Relaxed structures: TiTaVSi6

Biaxial strain was applied to TiTaVSi6 in the (001) plane. Positive strain is tensile. Indices refer to the conventional cell of the ordered crystal (P2). The atoms and the rest of the lattice relaxed, so that the only stress is the imposed one.

TiTaVSi6 (P2), relaxed in PBEsol (Quantum ESPRESSO):
{"group": "P2", "cell": {"a": 4.645, "b": 6.469, "c": 4.667, "beta": 119.7}, "sites": [["Si", "2e", 0.1596, 0.3303, 0.3259], ["Si", "2e", 0.166, 0.663, 0.8395], ["Si", "2e", 0.3181, 0.0068, 0.1533], ["Ta", "1d", 0.5, 0.6681, 0.5], ["Ti", "1b", 0, 0.9975, 0.5], ["V", "1c", 0.5, 0.3343, 0]]}

TiTaVSi6 (P2), relaxed in AM05 (VASP):
{"group": "P2", "cell": {"a": 4.634, "b": 6.464, "c": 4.656, "beta": 119.7}, "sites": [["Si", "2e", 0.1596, 0.3303, 0.3258], ["Si", "2e", 0.1658, 0.6631, 0.8396], ["Si", "2e", 0.3185, 0.0066, 0.1535], ["Ta", "1d", 0.5, 0.6681, 0.5], ["Ti", "1b", 0, 0.9975, 0.5], ["V", "1c", 0.5, 0.3343, 0]]}

TiTaVSi6 (P2), relaxed in SCAN (VASP):
{"group": "P2", "cell": {"a": 4.657, "b": 6.457, "c": 4.682, "beta": 119.67}, "sites": [["Si", "2e", 0.1605, 0.3314, 0.3264], ["Si", "2e", 0.1667, 0.662, 0.8405], ["Si", "2e", 0.3146, 0.007, 0.1516], ["Ta", "1d", 0.5, 0.6688, 0.5], ["Ti", "1b", 0, 0.9966, 0.5], ["V", "1c", 0.5, 0.3338, 0]]}

TiTaVSi6 (P2), relaxed in PBE (SIESTA):
{"group": "P2", "cell": {"a": 4.693, "b": 6.529, "c": 4.715, "beta": 119.7}, "sites": [["Si", "2e", 0.1594, 0.3307, 0.3251], ["Si", "2e", 0.1657, 0.6629, 0.8398], ["Si", "2e", 0.3172, 0.0065, 0.1531], ["Ta", "1d", 0.5, 0.6682, 0.5], ["Ti", "1b", 0, 0.9976, 0.5], ["V", "1c", 0.5, 0.3341, 0]]}

TiTaVSi6 (P2), -1% biaxial strain in the (001) plane, relaxed in r2SCAN (VASP):
{"group": "P2", "cell": {"a": 4.615, "b": 6.414, "c": 4.689, "beta": 119.3}, "sites": [["Si", "2e", 0.1579, 0.3305, 0.3225], ["Si", "2e", 0.1664, 0.6626, 0.8416], ["Si", "2e", 0.3156, 0.0067, 0.1504], ["Ta", "1d", 0.5, 0.6689, 0.5], ["Ti", "1b", 0, 0.997, 0.5], ["V", "1c", 0.5, 0.3343, 0]]}

TiTaVSi6 (P2), -1% biaxial strain in the (001) plane, relaxed in PBEsol (Quantum ESPRESSO):
{"group": "P2", "cell": {"a": 4.598, "b": 6.404, "c": 4.668, "beta": 119.34}, "sites": [["Si", "2e", 0.1588, 0.3301, 0.3247], ["Si", "2e", 0.1666, 0.6631, 0.8406], ["Si", "2e", 0.3182, 0.0067, 0.1522], ["Ta", "1d", 0.5, 0.6688, 0.5], ["Ti", "1b", 0, 0.9968, 0.5], ["V", "1c", 0.5, 0.3345, 0]]}

TiTaVSi6 (P2), -1% biaxial strain in the (001) plane, relaxed in AM05 (VASP):
{"group": "P2", "cell": {"a": 4.587, "b": 6.4, "c": 4.657, "beta": 119.35}, "sites": [["Si", "2e", 0.1588, 0.3301, 0.3247], ["Si", "2e", 0.1664, 0.6633, 0.8406], ["Si", "2e", 0.3185, 0.0066, 0.1525], ["Ta", "1d", 0.5, 0.6687, 0.5], ["Ti", "1b", 0, 0.9968, 0.5], ["V", "1c", 0.5, 0.3345, 0]]}

TiTaVSi6 (P2), -1% biaxial strain in the (001) plane, relaxed in SCAN (VASP):
{"group": "P2", "cell": {"a": 4.61, "b": 6.393, "c": 4.682, "beta": 119.3}, "sites": [["Si", "2e", 0.1596, 0.3312, 0.3249], ["Si", "2e", 0.1669, 0.6622, 0.8411], ["Si", "2e", 0.3149, 0.0067, 0.1505], ["Ta", "1d", 0.5, 0.6692, 0.5], ["Ti", "1b", 0, 0.9965, 0.5], ["V", "1c", 0.5, 0.3342, 0]]}

TiTaVSi6 (P2), -1% biaxial strain in the (001) plane, relaxed in PBE (SIESTA):
{"group": "P2", "cell": {"a": 4.647, "b": 6.463, "c": 4.717, "beta": 119.35}, "sites": [["Si", "2e", 0.1586, 0.3305, 0.3239], ["Si", "2e", 0.1663, 0.6631, 0.8407], ["Si", "2e", 0.3173, 0.0063, 0.152], ["Ta", "1d", 0.5, 0.6688, 0.5], ["Ti", "1b", 0, 0.997, 0.5], ["V", "1c", 0.5, 0.3343, 0]]}

TiTaVSi6 (P2), -2% biaxial strain in the (001) plane, relaxed in r2SCAN (VASP):
{"group": "P2", "cell": {"a": 4.569, "b": 6.35, "c": 4.692, "beta": 118.92}, "sites": [["Si", "2e", 0.157, 0.3304, 0.321], ["Si", "2e", 0.1671, 0.6629, 0.8428], ["Si", "2e", 0.3156, 0.0066, 0.1492], ["Ta", "1d", 0.5, 0.6695, 0.5], ["Ti", "1b", 0, 0.9963, 0.5], ["V", "1c", 0.5, 0.3346, 0]]}

TiTaVSi6 (P2), -2% biaxial strain in the (001) plane, relaxed in PBEsol (Quantum ESPRESSO):
{"group": "P2", "cell": {"a": 4.552, "b": 6.34, "c": 4.672, "beta": 118.97}, "sites": [["Si", "2e", 0.1579, 0.33, 0.3235], ["Si", "2e", 0.1672, 0.6633, 0.8416], ["Si", "2e", 0.3182, 0.0066, 0.1512], ["Ta", "1d", 0.5, 0.6694, 0.5], ["Ti", "1b", 0, 0.9961, 0.5], ["V", "1c", 0.5, 0.3347, 0]]}

TiTaVSi6 (P2), -2% biaxial strain in the (001) plane, relaxed in AM05 (VASP):
{"group": "P2", "cell": {"a": 4.541, "b": 6.336, "c": 4.66, "beta": 118.98}, "sites": [["Si", "2e", 0.158, 0.33, 0.3236], ["Si", "2e", 0.1671, 0.6635, 0.8417], ["Si", "2e", 0.3185, 0.0064, 0.1514], ["Ta", "1d", 0.5, 0.6693, 0.5], ["Ti", "1b", 0, 0.9961, 0.5], ["V", "1c", 0.5, 0.3347, 0]]}

TiTaVSi6 (P2), -2% biaxial strain in the (001) plane, relaxed in SCAN (VASP):
{"group": "P2", "cell": {"a": 4.563, "b": 6.329, "c": 4.686, "beta": 118.92}, "sites": [["Si", "2e", 0.1586, 0.3309, 0.3234], ["Si", "2e", 0.1671, 0.6623, 0.8419], ["Si", "2e", 0.3152, 0.0065, 0.1493], ["Ta", "1d", 0.5, 0.6696, 0.5], ["Ti", "1b", 0, 0.996, 0.5], ["V", "1c", 0.5, 0.3351, 0]]}

TiTaVSi6 (P2), -2% biaxial strain in the (001) plane, relaxed in PBE (SIESTA):
{"group": "P2", "cell": {"a": 4.6, "b": 6.398, "c": 4.72, "beta": 118.97}, "sites": [["Si", "2e", 0.1577, 0.3303, 0.3226], ["Si", "2e", 0.1669, 0.6634, 0.8419], ["Si", "2e", 0.3172, 0.0062, 0.1509], ["Ta", "1d", 0.5, 0.6694, 0.5], ["Ti", "1b", 0, 0.9963, 0.5], ["V", "1c", 0.5, 0.3345, 0]]}

TiTaVSi6 (P2), -3% biaxial strain in the (001) plane, relaxed in r2SCAN (VASP):
{"group": "P2", "cell": {"a": 4.522, "b": 6.285, "c": 4.698, "beta": 118.53}, "sites": [["Si", "2e", 0.1559, 0.3302, 0.3194], ["Si", "2e", 0.1677, 0.6632, 0.8439], ["Si", "2e", 0.3156, 0.0064, 0.1479], ["Ta", "1d", 0.5, 0.6701, 0.5], ["Ti", "1b", 0, 0.9956, 0.5], ["V", "1c", 0.5, 0.3348, 0]]}

TiTaVSi6 (P2), -3% biaxial strain in the (001) plane, relaxed in PBEsol (Quantum ESPRESSO):
{"group": "P2", "cell": {"a": 4.505, "b": 6.275, "c": 4.678, "beta": 118.58}, "sites": [["Si", "2e", 0.157, 0.3299, 0.3222], ["Si", "2e", 0.1678, 0.6636, 0.8427], ["Si", "2e", 0.3181, 0.0064, 0.1501], ["Ta", "1d", 0.5, 0.67, 0.5], ["Ti", "1b", 0, 0.9953, 0.5], ["V", "1c", 0.5, 0.3349, 0]]}

TiTaVSi6 (P2), -3% biaxial strain in the (001) plane, relaxed in AM05 (VASP):
{"group": "P2", "cell": {"a": 4.494, "b": 6.271, "c": 4.666, "beta": 118.6}, "sites": [["Si", "2e", 0.1571, 0.3299, 0.3224], ["Si", "2e", 0.1677, 0.6637, 0.8428], ["Si", "2e", 0.3185, 0.0063, 0.1503], ["Ta", "1d", 0.5, 0.6699, 0.5], ["Ti", "1b", 0, 0.9954, 0.5], ["V", "1c", 0.5, 0.3349, 0]]}

TiTaVSi6 (P2), -3% biaxial strain in the (001) plane, relaxed in SCAN (VASP):
{"group": "P2", "cell": {"a": 4.517, "b": 6.264, "c": 4.693, "beta": 118.52}, "sites": [["Si", "2e", 0.1576, 0.3307, 0.3218], ["Si", "2e", 0.1678, 0.6626, 0.8431], ["Si", "2e", 0.3153, 0.0064, 0.1481], ["Ta", "1d", 0.5, 0.6704, 0.5], ["Ti", "1b", 0, 0.9951, 0.5], ["V", "1c", 0.5, 0.3351, 0]]}

TiTaVSi6 (P2), -3% biaxial strain in the (001) plane, relaxed in PBE (SIESTA):
{"group": "P2", "cell": {"a": 4.553, "b": 6.332, "c": 4.726, "beta": 118.58}, "sites": [["Si", "2e", 0.1569, 0.3302, 0.3213], ["Si", "2e", 0.1675, 0.6636, 0.843], ["Si", "2e", 0.3173, 0.006, 0.1498], ["Ta", "1d", 0.5, 0.67, 0.5], ["Ti", "1b", 0, 0.9956, 0.5], ["V", "1c", 0.5, 0.3348, 0]]}

TiTaVSi6 (P2), -3% biaxial strain in the (001) plane, other dimensions held, relaxed in r2SCAN (VASP):
{"group": "P2", "cell": {"a": 4.522, "b": 6.285, "c": 4.653, "beta": 118.91}, "sites": [["Si", "2e", 0.1568, 0.3301, 0.3214], ["Si", "2e", 0.1672, 0.6631, 0.843], ["Si", "2e", 0.3162, 0.0066, 0.1491], ["Ta", "1d", 0.5, 0.6696, 0.5], ["Ti", "1b", 0, 0.9961, 0.5], ["V", "1c", 0.5, 0.3346, 0]]}

TiTaVSi6 (P2), -3% biaxial strain in the (001) plane, other dimensions held, relaxed in PBEsol (Quantum ESPRESSO):
{"group": "P2", "cell": {"a": 4.505, "b": 6.275, "c": 4.633, "beta": 118.95}, "sites": [["Si", "2e", 0.1577, 0.3297, 0.3237], ["Si", "2e", 0.1673, 0.6636, 0.8419], ["Si", "2e", 0.3187, 0.0067, 0.151], ["Ta", "1d", 0.5, 0.6694, 0.5], ["Ti", "1b", 0, 0.9959, 0.5], ["V", "1c", 0.5, 0.3347, 0]]}

TiTaVSi6 (P2), -3% biaxial strain in the (001) plane, other dimensions held, relaxed in AM05 (VASP):
{"group": "P2", "cell": {"a": 4.494, "b": 6.271, "c": 4.622, "beta": 118.96}, "sites": [["Si", "2e", 0.1578, 0.3297, 0.3238], ["Si", "2e", 0.1672, 0.6637, 0.8419], ["Si", "2e", 0.319, 0.0065, 0.1513], ["Ta", "1d", 0.5, 0.6694, 0.5], ["Ti", "1b", 0, 0.996, 0.5], ["V", "1c", 0.5, 0.3347, 0]]}

TiTaVSi6 (P2), -3% biaxial strain in the (001) plane, other dimensions held, relaxed in SCAN (VASP):
{"group": "P2", "cell": {"a": 4.517, "b": 6.264, "c": 4.647, "beta": 118.93}, "sites": [["Si", "2e", 0.1584, 0.3305, 0.3238], ["Si", "2e", 0.1673, 0.6626, 0.8425], ["Si", "2e", 0.3161, 0.0067, 0.1493], ["Ta", "1d", 0.5, 0.6698, 0.5], ["Ti", "1b", 0, 0.9954, 0.5], ["V", "1c", 0.5, 0.3354, 0]]}

TiTaVSi6 (P2), -3% biaxial strain in the (001) plane, other dimensions held, relaxed in PBE (SIESTA):
{"group": "P2", "cell": {"a": 4.553, "b": 6.332, "c": 4.681, "beta": 118.96}, "sites": [["Si", "2e", 0.1577, 0.33, 0.323], ["Si", "2e", 0.1669, 0.6635, 0.8421], ["Si", "2e", 0.3177, 0.0063, 0.1507], ["Ta", "1d", 0.5, 0.6695, 0.5], ["Ti", "1b", 0, 0.9961, 0.5], ["V", "1c", 0.5, 0.3346, 0]]}
